Relaxed structures: CdHgTe2

In CdHgTe2, every Te atom was replaced by S or Se. Each began in the structure of CdHgTe2, and the atoms and the lattice relaxed within its symmetry.

CdHgS2 (P-4m2), relaxed in RPBE (SIESTA):
{"group": "P-4m2", "cell": {"a": 4.291, "c": 6.021}, "sites": [["Cd", "1c", 0.5, 0.5, 0.5], ["Hg", "1a", 0, 0, 0], ["S", "2g", 0, 0.5, 0.2535]]}

CdHgSe2 (P-4m2), relaxed in RPBE (SIESTA):
{"group": "P-4m2", "cell": {"a": 4.497, "c": 6.295}, "sites": [["Cd", "1c", 0.5, 0.5, 0.5], ["Hg", "1a", 0, 0, 0], ["Se", "2g", 0, 0.5, 0.2522]]}
